Relaxed structures from a DFT study of Si on Hf's site in HfS2 (P-3m1)

They can include metastable forms and reference structures, such as a clean host or a free molecule. Learned potentials proposed many of the starting structures, and made any amorphous part.

A periodic cell (Hf17S36Si), relaxed in HSE06:
54
Lattice="10.8913 0 0 5.4457 9.4321 0 0 0 11.7602" pbc="T T T"
Si 0.004 0.001 0.004
Hf 9.098 3.121 0.002
Hf 10.894 6.287 0.013
Hf 14.527 6.306 0.001
Hf 12.722 9.424 0.002
S 10.899 1.916 1.34
S 7.11 8.477 1.337
S 14.679 8.473 1.337
S 3.642 2.099 1.414
S 7.261 2.093 1.418
S 5.448 5.24 1.413
S 9.068 5.233 1.431
S 12.716 5.234 1.439
S 10.894 8.393 1.442
S 1.816 1.051 4.45
S 9.077 1.051 4.448
S 10.893 4.185 4.441
S 9.073 7.338 4.447
S 12.713 7.338 4.443
S 5.448 1.056 4.455
S 3.634 4.189 4.453
S 7.259 4.188 4.452
S 5.447 7.337 4.45
Hf 3.629 0.003 5.881
Hf 7.266 0.001 5.879
Hf 10.891 0.002 5.88
Hf 1.815 3.143 5.882
Hf 5.446 3.148 5.892
Hf 9.079 3.143 5.88
Hf 3.634 6.288 5.88
Hf 7.259 6.286 5.881
Hf 10.894 6.284 5.869
S 3.628 2.097 7.319
S 7.265 2.095 7.317
S 10.892 2.098 7.312
S 5.445 5.245 7.321
S 9.081 5.242 7.307
S 12.706 5.242 7.308
S 7.261 8.382 7.308
S 10.893 8.378 7.304
S 14.523 8.382 7.31
S 5.453 1.036 10.322
S 3.627 4.201 10.324
S 7.282 4.201 10.331
S 10.896 4.202 10.338
S 9.092 7.334 10.334
S 12.696 7.331 10.336
S 1.668 0.96 10.428
S 9.235 0.955 10.426
S 5.446 7.517 10.423
Hf 5.455 3.145 11.747
Hf 1.811 3.133 11.755
Hf 7.258 6.317 11.756
Hf 9.07 9.428 11.756

A periodic cell (Hf17S36Si, charge -1, net moment 1 μB), relaxed in HSE06:
54
Lattice="10.8913 0 0 5.4457 9.4321 0 0 0 11.7602" pbc="T T T"
Si 0.006 0.002 0
Hf 10.884 6.281 0.045
S 10.907 1.964 1.334
S 7.148 8.474 1.329
S 14.647 8.463 1.318
S 3.661 2.117 1.423
S 7.247 2.103 1.416
S 5.442 5.233 1.416
S 9.05 5.226 1.429
S 12.711 5.241 1.451
S 10.892 8.381 1.453
S 1.816 1.048 4.446
S 9.079 1.049 4.443
S 10.894 4.187 4.443
S 5.448 7.34 4.444
S 9.071 7.341 4.445
S 12.715 7.34 4.443
S 5.448 1.055 4.453
S 3.635 4.191 4.452
S 7.259 4.19 4.452
Hf 0 0.002 5.876
Hf 3.63 0.004 5.878
Hf 7.267 0.003 5.876
Hf 1.817 3.14 5.878
Hf 5.447 3.147 5.888
Hf 9.078 3.14 5.877
Hf 3.638 6.291 5.876
Hf 7.257 6.29 5.877
Hf 10.894 6.289 5.866
S 3.629 2.096 7.315
S 7.265 2.095 7.313
S 10.893 2.096 7.309
S 5.447 5.244 7.315
S 9.08 5.242 7.299
S 12.707 5.242 7.3
S 7.261 8.385 7.306
S 10.894 8.383 7.3
S 14.523 8.384 7.307
S 5.446 1.058 10.298
S 3.628 4.198 10.303
S 7.289 4.212 10.322
S 10.896 4.206 10.334
S 9.094 7.335 10.336
S 12.676 7.322 10.328
S 1.692 0.976 10.435
S 9.189 0.965 10.423
S 5.432 7.474 10.419
Hf 5.454 3.156 11.709
Hf 3.632 0.011 11.755
Hf 1.818 3.135 11.755
Hf 9.099 3.103 11.753
Hf 7.24 6.332 11.756
Hf 14.518 6.307 11.757
Hf 12.709 9.428 11.755

A periodic cell (Hf17S36Si, charge -2), relaxed in HSE06:
54
Lattice="10.8913 0 0 5.4457 9.4321 0 0 0 11.7602" pbc="T T T"
Si 0.004 0.004 0.019
Hf 3.637 0.013 0.018
Hf 1.829 3.128 0.013
Hf 9.107 3.09 0.012
Hf 7.236 6.347 0.018
Hf 14.51 6.305 0.017
Hf 12.7 9.423 0.013
Hf 10.88 6.278 0.085
S 7.184 8.466 1.348
S 14.62 8.451 1.329
S 10.917 1.996 1.351
S 7.24 2.102 1.438
S 5.442 5.227 1.438
S 9.04 5.214 1.45
S 3.676 2.119 1.453
S 12.705 5.234 1.477
S 10.893 8.368 1.483
S 1.816 1.05 4.463
S 5.444 1.052 4.465
S 9.08 1.051 4.462
S 3.629 4.194 4.467
S 7.263 4.196 4.468
S 10.893 4.191 4.461
S 5.448 7.341 4.465
S 9.074 7.341 4.462
S 12.711 7.339 4.463
Hf 0.001 0.001 5.896
Hf 3.628 0.003 5.896
Hf 7.265 0.003 5.89
Hf 1.815 3.139 5.896
Hf 5.446 3.146 5.894
Hf 9.078 3.139 5.895
Hf 3.634 6.29 5.895
Hf 7.259 6.29 5.897
Hf 10.892 6.287 5.887
S 3.633 2.096 7.327
S 7.259 2.095 7.327
S 10.891 2.093 7.327
S 5.445 5.236 7.329
S 9.078 5.236 7.32
S 12.708 5.238 7.32
S 7.262 8.382 7.326
S 10.894 8.381 7.318
S 14.519 8.382 7.324
S 5.444 1.063 10.308
S 3.633 4.196 10.314
S 7.298 4.218 10.345
S 12.662 7.314 10.341
S 9.156 0.969 10.447
S 10.901 4.206 10.352
S 9.101 7.335 10.353
S 5.424 7.437 10.442
S 1.72 0.983 10.46
Hf 5.455 3.153 11.709

A periodic cell (Hf17S36Si, charge +2), relaxed in DD-RSH-CAM:
54
Lattice="10.8913 0 0 5.4457 9.4321 0 0 0 11.7602" pbc="T T T"
Hf 5.481 3.186 0.08
Hf 14.553 6.397 0.15
Hf 9.064 9.377 0.139
Hf 7.363 6.392 0.226
S 10.477 0.499 1.383
S 7.296 2.075 1.365
S 3.56 2.175 1.412
S 9.188 5.084 1.43
S 12.741 5.197 1.418
S 11.008 8.346 1.425
S 5.453 5.291 1.506
S 14.336 8.617 1.566
S 7.598 8.263 1.671
S 1.831 1.078 4.441
S 5.452 1.078 4.443
S 9.085 1.08 4.443
S 3.643 4.215 4.435
S 7.269 4.22 4.448
S 10.904 4.214 4.443
S 5.458 7.356 4.449
S 12.718 7.357 4.446
S 9.09 7.358 4.468
Hf 0.016 0.027 5.877
Hf 3.641 0.032 5.891
Hf 7.265 0.026 5.881
Hf 1.833 3.172 5.878
Hf 5.452 3.174 5.879
Hf 9.085 3.175 5.883
Hf 3.642 6.305 5.881
Hf 7.271 6.311 5.896
Hf 10.906 6.308 5.893
S 3.641 2.127 7.33
S 7.267 2.123 7.317
S 10.906 2.124 7.312
S 5.453 5.263 7.33
S 9.09 5.261 7.33
S 12.721 5.26 7.328
S 7.27 8.413 7.324
S 10.905 8.411 7.323
S 14.533 8.405 7.307
S 9.095 1.009 10.143
S 5.338 1.134 10.32
S 7.228 4.277 10.329
S 3.771 4.382 10.287
S 12.768 7.301 10.326
S 1.708 1.022 10.417
S 10.92 4.083 10.364
S 9.07 7.343 10.371
S 5.481 7.494 10.462
Si 10.789 0.107 11.063
Hf 7.107 0.023 11.588
Hf 8.923 3.195 11.607
Hf 2.069 3.319 11.55
Hf 10.91 6.275 11.726

A periodic cell (Hf17S36Si), relaxed in DD-RSH-CAM:
54
Lattice="10.8913 0 0 5.4457 9.4321 0 0 0 11.7602" pbc="T T T"
Si 0.004 0.001 0.004
Hf 9.098 3.119 0.002
Hf 10.894 6.287 0.015
Hf 14.527 6.306 0.001
Hf 12.722 9.424 0.003
S 10.899 1.911 1.34
S 7.106 8.481 1.337
S 14.683 8.476 1.336
S 3.642 2.099 1.418
S 7.261 2.094 1.421
S 5.448 5.24 1.416
S 9.068 5.233 1.433
S 12.716 5.234 1.442
S 10.894 8.392 1.446
S 9.077 1.05 4.444
S 1.816 1.05 4.447
S 3.634 4.189 4.45
S 7.258 4.188 4.45
S 10.893 4.185 4.439
S 5.447 7.337 4.447
S 9.073 7.339 4.444
S 12.713 7.338 4.44
S 5.448 1.055 4.451
Hf 3.629 0.004 5.881
Hf 7.266 0.001 5.879
Hf 10.891 0.002 5.88
Hf 1.815 3.143 5.882
Hf 5.446 3.147 5.892
Hf 9.079 3.142 5.88
Hf 3.634 6.288 5.879
Hf 7.258 6.287 5.88
Hf 10.895 6.285 5.869
S 3.628 2.096 7.323
S 7.265 2.095 7.32
S 10.893 2.098 7.316
S 5.445 5.245 7.323
S 9.081 5.242 7.309
S 12.706 5.242 7.311
S 7.261 8.383 7.312
S 10.893 8.379 7.308
S 14.523 8.382 7.313
S 5.453 1.037 10.317
S 3.627 4.201 10.32
S 7.281 4.201 10.328
S 10.896 4.201 10.336
S 9.092 7.335 10.332
S 12.697 7.331 10.334
S 1.663 0.957 10.428
S 9.239 0.952 10.426
S 5.446 7.522 10.423
Hf 5.455 3.145 11.746
Hf 1.812 3.133 11.755
Hf 7.257 6.318 11.756
Hf 9.071 9.429 11.756

A periodic cell (Hf17S36Si, charge -1, net moment 1 μB), relaxed in DD-RSH-CAM:
54
Lattice="10.8913 0 0 5.4457 9.4321 0 0 0 11.7602" pbc="T T T"
Si 0.006 0.002 0
Hf 10.884 6.283 0.048
S 10.908 1.96 1.334
S 7.146 8.477 1.329
S 14.65 8.466 1.317
S 3.662 2.117 1.426
S 7.246 2.102 1.418
S 5.442 5.232 1.418
S 9.049 5.226 1.432
S 12.71 5.241 1.456
S 10.892 8.381 1.459
S 1.816 1.048 4.442
S 9.079 1.048 4.44
S 5.448 1.055 4.449
S 3.635 4.191 4.449
S 7.259 4.19 4.449
S 10.894 4.187 4.44
S 5.448 7.34 4.441
S 9.072 7.341 4.441
S 12.715 7.34 4.439
Hf 0.001 0.002 5.876
Hf 3.63 0.004 5.878
Hf 7.266 0.003 5.876
Hf 1.817 3.14 5.878
Hf 5.446 3.146 5.888
Hf 9.078 3.14 5.877
Hf 3.637 6.291 5.876
Hf 7.258 6.29 5.877
Hf 10.894 6.29 5.866
S 3.63 2.096 7.318
S 7.265 2.095 7.316
S 10.893 2.096 7.312
S 5.447 5.244 7.318
S 9.08 5.242 7.302
S 12.707 5.242 7.303
S 7.262 8.386 7.31
S 10.894 8.383 7.303
S 14.524 8.384 7.31
S 5.446 1.058 10.291
S 3.629 4.197 10.297
S 7.289 4.212 10.319
S 10.897 4.207 10.333
S 9.094 7.336 10.333
S 12.676 7.322 10.326
S 1.688 0.973 10.436
S 9.192 0.961 10.423
S 5.431 7.478 10.419
Hf 5.454 3.155 11.706
Hf 3.634 0.012 11.755
Hf 1.819 3.135 11.755
Hf 9.099 3.102 11.753
Hf 7.239 6.333 11.756
Hf 14.517 6.305 11.757
Hf 12.707 9.427 11.755

A periodic cell (Hf17S36Si, charge -2), relaxed in DD-RSH-CAM:
54
Lattice="10.8913 0 0 5.4457 9.4321 0 0 0 11.7602" pbc="T T T"
Si 0.004 0.004 0.018
Hf 3.64 0.013 0.018
Hf 1.831 3.129 0.013
Hf 9.106 3.089 0.012
Hf 7.235 6.347 0.018
Hf 14.509 6.304 0.018
Hf 12.698 9.423 0.013
Hf 10.882 6.278 0.087
S 7.18 8.469 1.348
S 14.624 8.453 1.329
S 10.918 1.991 1.351
S 7.24 2.102 1.44
S 5.441 5.227 1.44
S 3.677 2.119 1.456
S 9.04 5.213 1.452
S 12.705 5.233 1.483
S 10.893 8.368 1.49
S 1.817 1.051 4.459
S 5.444 1.052 4.461
S 9.079 1.051 4.459
S 3.628 4.195 4.463
S 7.263 4.196 4.464
S 10.893 4.192 4.457
S 5.448 7.341 4.462
S 9.075 7.341 4.458
S 12.71 7.339 4.459
Hf 0.001 0 5.896
Hf 3.629 0.002 5.896
Hf 7.264 0.003 5.89
Hf 1.815 3.139 5.896
Hf 5.446 3.145 5.894
Hf 9.078 3.139 5.895
Hf 3.634 6.29 5.894
Hf 7.26 6.291 5.896
Hf 10.892 6.287 5.888
S 3.633 2.095 7.331
S 7.258 2.094 7.33
S 10.892 2.093 7.33
S 5.445 5.236 7.332
S 9.079 5.236 7.324
S 12.708 5.237 7.324
S 7.263 8.382 7.33
S 10.894 8.381 7.323
S 14.519 8.382 7.328
S 5.444 1.064 10.302
S 3.634 4.197 10.308
S 7.298 4.219 10.341
S 12.662 7.314 10.339
S 9.16 0.965 10.446
S 10.901 4.206 10.351
S 9.101 7.335 10.352
S 5.423 7.442 10.441
S 1.715 0.98 10.461
Hf 5.455 3.154 11.707
